Relaxed structures from a DFT study of H on Te's site in MoTe2 (P63/mmc)

They can include metastable forms and reference structures, such as a clean host or a free molecule. Learned potentials proposed many of the starting structures, and made any amorphous part.

A periodic cell (HMo18Te35, charge -1, net moment 2 μB), relaxed in HSE06:
54
Lattice="10.6266 0 0 5.3133 9.2029 0 0 0 14.1809" pbc="T T T"
Te 1.78 1.026 1.743
Te 8.849 1.026 1.744
Te 10.628 4.106 1.744
Te 12.399 7.167 1.749
Te 5.315 1.03 1.75
Te 3.544 4.098 1.751
Te 7.084 4.098 1.75
Te 5.314 7.163 1.752
Te 8.858 7.167 1.751
Mo 3.538 2.048 3.522
Mo 7.083 2.049 3.523
Mo 10.625 2.047 3.502
Mo 5.311 5.114 3.526
Mo 8.852 5.117 3.522
Mo 12.395 5.118 3.522
Mo 7.082 8.185 3.522
Mo 10.626 8.184 3.524
Mo 14.166 8.185 3.523
Te 1.763 1.035 5.289
Te 5.315 1.032 5.295
Te 8.867 1.035 5.289
Te 3.54 4.096 5.297
Te 7.089 4.096 5.298
Te 10.628 4.088 5.287
Te 5.315 7.166 5.295
Te 8.856 7.165 5.295
Te 12.401 7.165 5.296
Te 3.454 2.036 8.836
Te 7.174 2.042 8.833
Te 5.311 5.104 8.805
Te 8.893 5.074 8.831
Te 12.356 5.071 8.83
Te 7.043 8.234 8.814
Te 10.633 8.194 8.799
Te 14.216 8.236 8.828
H 10.624 1.598 9.777
Mo 1.665 1.049 10.635
Mo 5.321 1.028 10.57
Mo 8.96 1.058 10.642
Mo 3.54 4.099 10.573
Mo 7.089 4.1 10.575
Mo 5.326 7.14 10.585
Mo 8.859 7.188 10.572
Mo 12.405 7.176 10.571
Mo 10.627 4.068 10.672
Te 3.522 2.039 12.337
Te 7.1 2.042 12.342
Te 10.633 8.195 12.331
Te 5.312 5.099 12.356
Te 8.842 5.146 12.364
Te 12.408 5.138 12.367
Te 7.079 8.185 12.356
Te 14.181 8.184 12.351
Te 10.625 2.071 12.499

A periodic cell (HMo18Te35, charge -1), relaxed in HSE06:
54
Lattice="10.6266 0 0 5.3133 9.2029 0 0 0 14.1809" pbc="T T T"
Te 1.776 1.025 1.748
Te 8.845 1.028 1.745
Te 10.623 4.106 1.746
Te 12.399 7.167 1.747
Te 5.312 1.031 1.753
Te 3.538 4.098 1.753
Te 7.077 4.101 1.753
Te 5.311 7.165 1.754
Te 8.858 7.168 1.756
Mo 3.534 2.048 3.526
Mo 10.62 2.048 3.505
Mo 7.079 2.051 3.524
Mo 5.304 5.117 3.528
Mo 8.848 5.117 3.523
Mo 12.39 5.12 3.523
Mo 7.079 8.185 3.526
Mo 10.628 8.184 3.526
Mo 14.162 8.186 3.524
Te 1.759 1.036 5.293
Te 5.313 1.032 5.297
Te 8.861 1.036 5.291
Te 3.533 4.096 5.301
Te 7.083 4.099 5.297
Te 10.623 4.089 5.29
Te 5.309 7.168 5.3
Te 8.856 7.166 5.296
Te 12.401 7.165 5.3
Te 7.163 2.109 8.797
Te 5.297 5.108 8.816
Te 8.843 5.059 8.796
Te 7.067 8.204 8.792
Te 10.657 8.192 8.787
Te 3.449 2.002 8.867
Te 12.284 5.035 8.874
Te 14.243 8.305 8.882
H 10.824 1.55 9.732
Mo 5.354 1.02 10.57
Mo 8.992 1.262 10.591
Mo 3.527 4.089 10.571
Mo 7.079 4.115 10.605
Mo 5.387 7.144 10.589
Mo 8.879 7.177 10.568
Mo 12.396 7.179 10.573
Mo 1.665 0.948 10.665
Mo 10.462 3.983 10.66
Te 3.534 2.025 12.325
Te 7.109 2.049 12.349
Te 12.337 5.098 12.31
Te 10.657 8.191 12.34
Te 14.197 8.271 12.272
Te 5.278 5.108 12.367
Te 8.846 5.152 12.379
Te 7.114 8.143 12.388
Te 10.658 2.054 12.524

A periodic cell (HMo18Te35, charge +1), relaxed in DD-RSH-CAM:
54
Lattice="10.6266 0 0 5.3133 9.2029 0 0 0 14.1809" pbc="T T T"
Te 1.781 1.017 1.763
Te 5.317 1.019 1.769
Te 8.85 1.016 1.765
Te 3.547 4.09 1.768
Te 7.085 4.089 1.768
Te 10.629 4.094 1.763
Te 5.316 7.155 1.768
Te 8.86 7.157 1.771
Te 12.4 7.157 1.769
Mo 3.54 2.039 3.541
Mo 7.083 2.04 3.543
Mo 10.625 2.038 3.525
Mo 5.313 5.107 3.545
Mo 8.854 5.105 3.542
Mo 12.395 5.105 3.541
Mo 7.082 8.175 3.542
Mo 10.626 8.174 3.547
Mo 14.168 8.175 3.544
Te 1.767 1.026 5.309
Te 5.316 1.023 5.316
Te 8.866 1.026 5.311
Te 3.543 4.088 5.315
Te 7.09 4.088 5.318
Te 10.63 4.078 5.309
Te 5.317 7.158 5.318
Te 8.855 7.154 5.317
Te 12.403 7.154 5.317
Te 3.453 2.034 8.833
Te 7.17 2.041 8.836
Te 8.907 5.04 8.814
Te 12.345 5.038 8.827
Te 10.632 8.183 8.768
Te 14.211 8.248 8.831
Te 7.046 8.254 8.816
Te 5.307 5.105 8.85
H 10.629 2.042 9.791
Mo 5.312 1.014 10.566
Mo 1.641 1.086 10.632
Mo 8.988 1.09 10.633
Mo 10.622 3.942 10.631
Mo 3.498 4.067 10.607
Mo 7.136 4.079 10.598
Mo 5.326 7.204 10.598
Mo 8.874 7.166 10.562
Mo 12.39 7.16 10.565
Te 10.631 8.181 12.346
Te 3.508 2.009 12.36
Te 7.111 2.012 12.351
Te 5.318 5.111 12.353
Te 8.895 5.112 12.363
Te 12.35 5.099 12.363
Te 7.106 8.204 12.363
Te 14.154 8.209 12.354
Te 10.62 2.036 12.552

A periodic cell (HMo18Te35, net moment 1 μB), relaxed in DD-RSH-CAM:
54
Lattice="10.6266 0 0 5.3133 9.2029 0 0 0 14.1809" pbc="T T T"
Te 1.779 1.032 1.74
Te 5.315 1.036 1.744
Te 8.851 1.031 1.74
Te 3.545 4.101 1.747
Te 7.084 4.101 1.746
Te 10.627 4.11 1.739
Te 5.314 7.167 1.748
Te 8.858 7.174 1.749
Te 12.398 7.173 1.747
Mo 3.539 2.051 3.522
Mo 7.083 2.052 3.522
Mo 10.624 2.053 3.502
Mo 5.311 5.118 3.524
Mo 8.852 5.12 3.52
Mo 12.393 5.121 3.519
Mo 7.08 8.19 3.521
Mo 10.625 8.192 3.523
Mo 14.167 8.189 3.521
Te 1.763 1.04 5.29
Te 5.316 1.037 5.298
Te 8.867 1.039 5.291
Te 3.54 4.101 5.298
Te 7.09 4.1 5.299
Te 10.628 4.093 5.289
Te 5.315 7.169 5.296
Te 8.856 7.17 5.295
Te 12.4 7.17 5.296
Te 3.433 2.024 8.844
Te 5.311 5.117 8.835
Te 8.894 5.091 8.821
Te 12.358 5.085 8.832
Te 7.034 8.211 8.786
Te 10.628 8.189 8.802
Te 14.22 8.213 8.801
Te 7.194 2.031 8.85
H 10.64 1.363 9.668
Mo 1.612 0.995 10.614
Mo 5.315 1.027 10.572
Mo 9.026 1.008 10.611
Mo 3.519 4.087 10.583
Mo 7.121 4.099 10.584
Mo 5.323 7.195 10.605
Mo 8.834 7.192 10.582
Mo 12.422 7.183 10.58
Mo 10.617 4.16 10.712
Te 3.495 2.022 12.329
Te 7.13 2.022 12.323
Te 5.315 5.103 12.348
Te 10.629 8.201 12.341
Te 8.82 5.177 12.418
Te 12.431 5.163 12.412
Te 7.079 8.209 12.386
Te 14.175 8.21 12.376
Te 10.624 2.097 12.472

A periodic cell (HMo18Te35, charge -1, net moment 2 μB), relaxed in DD-RSH-CAM:
54
Lattice="10.6266 0 0 5.3133 9.2029 0 0 0 14.1809" pbc="T T T"
Te 1.78 1.026 1.739
Te 5.315 1.03 1.746
Te 8.849 1.026 1.739
Te 3.544 4.099 1.747
Te 7.084 4.099 1.747
Te 10.628 4.107 1.74
Te 5.314 7.163 1.748
Te 8.859 7.168 1.747
Te 12.4 7.167 1.745
Mo 3.538 2.048 3.523
Mo 7.083 2.049 3.523
Mo 10.625 2.047 3.501
Mo 5.311 5.114 3.526
Mo 8.852 5.117 3.522
Mo 12.395 5.118 3.522
Mo 7.082 8.185 3.522
Mo 10.626 8.184 3.524
Mo 14.166 8.185 3.523
Te 1.763 1.035 5.293
Te 5.315 1.032 5.299
Te 8.867 1.036 5.293
Te 3.54 4.096 5.301
Te 7.089 4.096 5.303
Te 10.628 4.088 5.291
Te 5.315 7.167 5.3
Te 8.856 7.165 5.3
Te 12.402 7.165 5.301
Te 3.454 2.036 8.83
Te 7.174 2.042 8.828
Te 5.31 5.104 8.799
Te 8.893 5.072 8.824
Te 12.356 5.07 8.824
Te 7.042 8.235 8.807
Te 10.633 8.194 8.795
Te 14.216 8.236 8.823
H 10.624 1.593 9.798
Mo 5.32 1.03 10.569
Mo 1.662 1.052 10.633
Mo 8.963 1.059 10.641
Mo 3.54 4.1 10.572
Mo 7.088 4.101 10.574
Mo 5.326 7.139 10.583
Mo 8.856 7.186 10.57
Mo 12.406 7.174 10.569
Mo 10.627 4.065 10.673
Te 3.522 2.039 12.339
Te 7.1 2.042 12.345
Te 10.633 8.194 12.332
Te 5.312 5.098 12.359
Te 8.841 5.146 12.368
Te 12.409 5.138 12.371
Te 7.079 8.186 12.359
Te 14.181 8.184 12.354
Te 10.625 2.071 12.508

A periodic cell (HMo18Te35, charge -1), relaxed in DD-RSH-CAM:
54
Lattice="10.6266 0 0 5.3133 9.2029 0 0 0 14.1809" pbc="T T T"
Te 1.778 1.025 1.742
Te 5.313 1.031 1.749
Te 8.844 1.027 1.739
Te 10.623 4.107 1.741
Te 12.4 7.167 1.742
Te 3.539 4.1 1.75
Te 7.077 4.102 1.751
Te 5.311 7.165 1.751
Te 8.859 7.169 1.752
Mo 3.535 2.048 3.526
Mo 10.62 2.047 3.502
Mo 7.079 2.052 3.525
Mo 5.304 5.118 3.532
Mo 8.848 5.118 3.524
Mo 12.39 5.121 3.524
Mo 7.08 8.185 3.526
Mo 10.629 8.183 3.527
Mo 14.162 8.185 3.524
Te 1.759 1.036 5.295
Te 5.313 1.033 5.302
Te 8.862 1.036 5.293
Te 3.532 4.096 5.307
Te 7.085 4.099 5.303
Te 10.623 4.088 5.292
Te 5.31 7.17 5.307
Te 8.856 7.166 5.302
Te 12.402 7.165 5.306
Te 7.154 2.105 8.793
Te 5.295 5.103 8.809
Te 8.841 5.06 8.791
Te 7.069 8.203 8.786
Te 10.659 8.192 8.786
Te 3.45 2.003 8.86
Te 12.281 5.035 8.872
Te 14.244 8.31 8.883
H 10.804 1.545 9.753
Mo 5.347 1.024 10.57
Mo 8.994 1.272 10.586
Mo 3.525 4.087 10.569
Mo 7.082 4.112 10.602
Mo 5.39 7.141 10.585
Mo 8.876 7.175 10.567
Mo 12.405 7.175 10.573
Mo 1.675 0.948 10.664
Mo 10.465 3.985 10.657
Te 3.534 2.025 12.334
Te 12.334 5.096 12.313
Te 10.657 8.191 12.342
Te 14.199 8.278 12.268
Te 7.107 2.047 12.35
Te 5.276 5.108 12.367
Te 8.845 5.15 12.382
Te 7.115 8.142 12.393
Te 10.662 2.054 12.521

A periodic cell (HMo18Te35, charge +1), relaxed in r2SCAN+rVV10:
54
Lattice="10.6266 0 0 5.3133 9.2029 0 0 0 14.1809" pbc="T T T"
Te 1.781 1.017 1.743
Te 5.316 1.019 1.748
Te 8.85 1.016 1.745
Te 3.546 4.089 1.745
Te 7.086 4.089 1.745
Te 10.629 4.095 1.744
Te 5.316 7.156 1.746
Te 12.4 7.157 1.748
Te 8.86 7.158 1.75
Mo 3.541 2.039 3.54
Mo 7.083 2.04 3.541
Mo 10.626 2.038 3.523
Mo 5.313 5.107 3.541
Mo 8.854 5.106 3.541
Mo 12.396 5.105 3.54
Mo 7.082 8.175 3.541
Mo 10.627 8.173 3.545
Mo 14.169 8.175 3.543
Te 1.766 1.027 5.327
Te 5.316 1.023 5.333
Te 8.867 1.026 5.328
Te 3.545 4.088 5.331
Te 7.089 4.088 5.333
Te 10.63 4.077 5.327
Te 5.317 7.157 5.333
Te 8.855 7.154 5.334
Te 12.404 7.153 5.333
Te 3.451 2.037 8.811
Te 7.169 2.043 8.817
Te 8.903 5.04 8.794
Te 12.347 5.035 8.805
Te 5.307 5.106 8.832
Te 10.632 8.182 8.75
Te 14.213 8.247 8.812
Te 7.044 8.253 8.796
H 10.632 2.045 9.857
Mo 5.31 1.014 10.562
Mo 1.646 1.082 10.63
Mo 8.984 1.088 10.629
Mo 10.621 3.949 10.628
Mo 3.501 4.068 10.607
Mo 7.133 4.079 10.599
Mo 5.326 7.201 10.599
Mo 8.873 7.166 10.559
Mo 12.39 7.157 10.561
Te 3.512 2.01 12.38
Te 7.107 2.012 12.371
Te 5.316 5.11 12.377
Te 8.891 5.114 12.383
Te 12.353 5.101 12.382
Te 7.106 8.202 12.383
Te 10.631 8.181 12.364
Te 14.152 8.206 12.374
Te 10.622 2.037 12.557
